Computed properties of ReMoRu2Al6 (Cm)

ReMoRu2Al6 was derived from WMoRu2Al6 (Cm; itself made from Ru2Al3 by substitution) by replacing W by Re.

We optimised the atoms and lattice with plane-wave PBEsol in VASP, keeping the symmetry. For comparison we relaxed it with the machine-learned potential SevenNet-l3i5.

Computing times, on virtual CPUs of a shared server
Method | k-points | One run
PBEsol (VASP) | 10×6×10 | 5.1 min on 2 CPUs
r2SCAN (VASP) | 10×6×10 | 3.3 min on 8 CPUs
SevenNet-l3i5 | n/a | under 1 s on 1 CPU
One run is the wall time to compute the 10-atom cell from scratch, at fixed geometry with those k-points, plus any analysis of its bands, orbitals and charges, which differs between methods.

The density of states is a broadened average over interpolated bands, and can be 20% or more from the value at the Fermi level itself.

The crystal is monoclinic (Cm). Its primitive cell in fractional coordinates:
a, b, c = 3.128, 6.076, 7.748 Å; α, β, γ = 101.02°, 101.65°, 90°
Al 0.0153 0.0115 0.0306
Al 0.8093 0.3998 0.6186
Al 0.1918 0.1063 0.3835
Al 0.0021 0.4993 0.0043
Al 0.7859 0.8972 0.5718
Al 0.1912 0.586 0.3824
Mo 0.3972 0.7368 0.7944
Ru 0.6041 0.3054 0.2082
Ru 0.6067 0.8017 0.2133
Re 0.3964 0.1559 0.7929

Property | PBEsol | SevenNet-l3i5
Formation energy (eV/atom) | −0.371 | −0.443
Volume per atom (Å³) | 14.15 | 14.59
Bulk modulus (GPa) | n/a | 150
Density of states at E_F (states/eV per atom) | 0.44 | n/a

It has no band gap in PBEsol, and the states at the Fermi level are mainly Mo d and Re d.

At 0 K, SevenNet-l3i5 finds it unstable, with imaginary vibration in a supercell of 80 atoms (down to 88i cm⁻¹).